Relaxed structures: InGa3Sb4

One point defect at a time was put into InGa3Sb4: In-on-Ga antisite (site 1 of 2); Sb vacancy (next to 4 Ga); Ga-on-Sb antisite (next to 4 Ga). The perfect cell has 32 atoms. Its lattice was held, and the atoms relaxed.

A neutral In-on-Ga antisite (site 1 of 2) in InGa3Sb4 (Pmm2), 32-atom cell, relaxed in r2SCAN:
{"group": "Fmm2", "cell": {"a": 17.638, "b": 17.669, "c": 12.458}, "sites": [["Ga", "4a", 0, 0, 0.2491], ["Ga", "8d", 0.2482, 0, 0.2496], ["Ga", "16e", 0.1257, 0.1223, 0.4977], ["Ga", "16e", 0.1262, 0.1219, 0.0022], ["In", "4a", 0, 0, 0.7503], ["In", "8b", 0.25, 0.25, 0.2498], ["In", "8c", 0, 0.2485, 0.2501], ["Sb", "8c", 0, 0.1186, 0.1205], ["Sb", "8c", 0, 0.1249, 0.6145], ["Sb", "8d", 0.124, 0, 0.371], ["Sb", "8d", 0.1311, 0, 0.8771], ["Sb", "16e", 0.1255, 0.2491, 0.8871], ["Sb", "16e", 0.2491, 0.1196, 0.6219]]}

A neutral In-on-Ga antisite (site 1 of 2) in InGa3Sb4 (Pmm2), 32-atom cell, relaxed in PBEsol:
{"group": "Fmm2", "cell": {"a": 17.566, "b": 17.627, "c": 12.407}, "sites": [["Ga", "4a", 0, 0, 0.2492], ["Ga", "8d", 0.2482, 0, 0.2496], ["Ga", "16e", 0.1258, 0.1223, 0.4976], ["Ga", "16e", 0.1262, 0.122, 0.002], ["In", "4a", 0, 0, 0.7503], ["In", "8b", 0.25, 0.25, 0.2496], ["In", "8c", 0, 0.2485, 0.2499], ["Sb", "8c", 0, 0.1186, 0.1207], ["Sb", "8c", 0, 0.125, 0.6147], ["Sb", "8d", 0.1241, 0, 0.3712], ["Sb", "8d", 0.131, 0, 0.8773], ["Sb", "16e", 0.1255, 0.2491, 0.8872], ["Sb", "16e", 0.2491, 0.1197, 0.6219]]}

A neutral Sb vacancy (next to 4 Ga) in InGa3Sb4 (Pmm2), 32-atom cell, relaxed in r2SCAN (doubtful: the cell's symmetry or starting geometry may have kept it from a lower structure):
{"group": "C2", "cell": {"a": 17.638, "b": 12.458, "c": 12.483, "beta": 134.95}, "sites": [["Ga", "4c", 0.1193, 0.6116, 0.2594], ["Ga", "4c", 0.1211, 0.6159, 0.7407], ["Ga", "4c", 0.1229, 0.8811, 0.4979], ["Ga", "4c", 0.1269, 0.1249, 0.2635], ["Ga", "4c", 0.1348, 0.1689, 0.7115], ["Ga", "4c", 0.1371, 0.3353, 0.552], ["In", "4c", 0.1137, 0.8844, 0.9771], ["In", "4c", 0.1251, 0.3724, 0.9924], ["Sb", "2a", 0, 0.2364, 0], ["Sb", "2a", 0, 0.7339, 0], ["Sb", "2b", 0, 0.752, 0.5], ["Sb", "4c", 0.0023, 0.0269, 0.7229], ["Sb", "4c", 0.0117, 0.4792, 0.2911], ["Sb", "4c", 0.2424, 0.7513, 0.4903], ["Sb", "4c", 0.2428, 0.735, 0.9962], ["Sb", "4c", 0.2472, 0.0007, 0.2528], ["Sb", "4c", 0.2486, 0.5037, 0.2559]]}

A neutral Sb vacancy (next to 4 Ga) in InGa3Sb4 (Pmm2), 32-atom cell, relaxed in PBEsol:
{"group": "C2", "cell": {"a": 17.566, "b": 12.407, "c": 12.443, "beta": 134.9}, "sites": [["Ga", "4c", 0.12, 0.6121, 0.2599], ["Ga", "4c", 0.1211, 0.6159, 0.7408], ["Ga", "4c", 0.1229, 0.8813, 0.4976], ["Ga", "4c", 0.1268, 0.125, 0.2636], ["Ga", "4c", 0.1296, 0.1687, 0.7068], ["Ga", "4c", 0.1323, 0.3337, 0.5487], ["In", "4c", 0.1155, 0.8843, 0.9795], ["In", "4c", 0.1252, 0.3732, 0.9921], ["Sb", "2a", 0, 0.2368, 0], ["Sb", "2a", 0, 0.7343, 0], ["Sb", "2b", 0, 0.752, 0.5], ["Sb", "4c", 0.0035, 0.0271, 0.7239], ["Sb", "4c", 0.0128, 0.4789, 0.2926], ["Sb", "4c", 0.2438, 0.7524, 0.4909], ["Sb", "4c", 0.2443, 0.7339, 0.9985], ["Sb", "4c", 0.2487, 0, 0.2557], ["Sb", "4c", 0.2499, 0.5044, 0.2561]]}

A neutral Ga-on-Sb antisite (next to 4 Ga) in InGa3Sb4 (Pmm2), 32-atom cell, relaxed in r2SCAN:
{"group": "Fmm2", "cell": {"a": 17.638, "b": 17.669, "c": 12.458}, "sites": [["Ga", "4a", 0, 0, 0.7459], ["Ga", "8c", 0, 0.1129, 0.8645], ["Ga", "8c", 0, 0.1214, 0.3758], ["Ga", "8d", 0.1161, 0, 0.6344], ["Ga", "8d", 0.1255, 0, 0.1234], ["Ga", "16e", 0.2499, 0.1205, 0.3755], ["In", "16e", 0.1241, 0.2499, 0.624], ["Sb", "4a", 0, 0, 0.2461], ["Sb", "8b", 0.25, 0.25, 0.2633], ["Sb", "8c", 0, 0.2487, 0.7655], ["Sb", "8d", 0.2487, 0, 0.7442], ["Sb", "16e", 0.1234, 0.1193, 0.994], ["Sb", "16e", 0.125, 0.1173, 0.4979]]}

A neutral Ga-on-Sb antisite (next to 4 Ga) in InGa3Sb4 (Pmm2), 32-atom cell, relaxed in PBEsol:
{"group": "Fmm2", "cell": {"a": 17.566, "b": 17.627, "c": 12.407}, "sites": [["Ga", "4a", 0, 0, 0.7457], ["Ga", "8c", 0, 0.112, 0.8647], ["Ga", "8c", 0, 0.1218, 0.3755], ["Ga", "8d", 0.1157, 0, 0.6342], ["Ga", "8d", 0.1258, 0, 0.1238], ["Ga", "16e", 0.25, 0.1206, 0.8755], ["In", "16e", 0.124, 0.2498, 0.624], ["Sb", "4a", 0, 0, 0.2461], ["Sb", "8b", 0.25, 0.25, 0.2629], ["Sb", "8c", 0, 0.2481, 0.7659], ["Sb", "8d", 0.2482, 0, 0.7441], ["Sb", "16e", 0.1231, 0.1196, 0.9942], ["Sb", "16e", 0.1252, 0.1171, 0.4978]]}
